Monoclinic Mo3SeS5 from first principles

This crystal was derived from MoSe2 (R3m) by replacing 83.3% of the Se by S in an ordered pattern.

Method
We optimised the atoms and lattice with plane-wave PBE+D3(BJ) in VASP, keeping the symmetry. We then ran the hybrid HSE06@PBE (GPAW) and GLLB-SC (GPAW) on the result.

Computing times, on virtual CPUs of a shared server
Method | k-points | One run
PBE+D3(BJ) (VASP) | 5×5×4 | not given
GLLB-SC (GPAW) | 5×5×4 | 1.8 min on 2 CPUs
HSE06@PBE (GPAW) | 3×3×2 | 2 min on 2 CPUs
One run is the wall time to compute the 9-atom cell from scratch, at fixed geometry with those k-points, plus any analysis of its bands, orbitals and charges, which differs between methods.

The HSE06@PBE k-mesh misses a band edge, which was reached by a step of 0.15 eV along the PBE+D3(BJ) bands. The formation energy's elemental references include the S8 molecule.

Structure
The crystal is monoclinic, Cm (No. 8), with a = 5.494 Å, b = 9.516 Å, c = 6.325 Å, β = 106.7°. Its sites are S 4b (0.420, 0.333, 0.262), 2a (0.419, 0, 0.256), 4b (0.249, 0.333, 0.746); Se 2a (0.241, 0, 0.720); Mo 4b (0.166, 0.168, 0.004), 2a (0.672, 0, 0.004). Mo has 5 S at 2.40 and 1 Se at 2.53 Å.

Properties
Method | Band gap (eV) | Formation energy (eV/atom) | Volume per atom (Å³) | Harmonic-mean hole mass (m_e)
PBE+D3(BJ) | 0.73 | −0.953 | 17.59 | 0.71
HSE06@PBE | 1.20 | n/a | n/a | n/a
GLLB-SC | 1.15 | n/a | n/a | 0.76

In PBE+D3(BJ) the gap is indirect; the valence edge is mainly Mo d and S p; the conduction edge is mainly Mo d. The tight-binding model GFN1-xTB disagrees on the harmonic-mean hole mass, giving 1.07 m_e.